Relaxed structures: Fe3Pd4Ni

In Fe3Pd4Ni, a fraction x of the Ni atoms was replaced by Co. Every composition used one cell of 16 atoms with 2 of these sites, and the atoms and the lattice relaxed.

Fe3Pd4Co (I4/mmm), spin-polarized, relaxed in PBEsol:
{"group": "I4/mmm", "cell": {"a": 3.751, "c": 14.871}, "sites": [["Co", "2b", 0, 0, 0.5], ["Fe", "2a", 0, 0, 0], ["Fe", "4e", 0, 0, 0.2497], ["Pd", "8g", 0, 0.5, 0.1244]]}
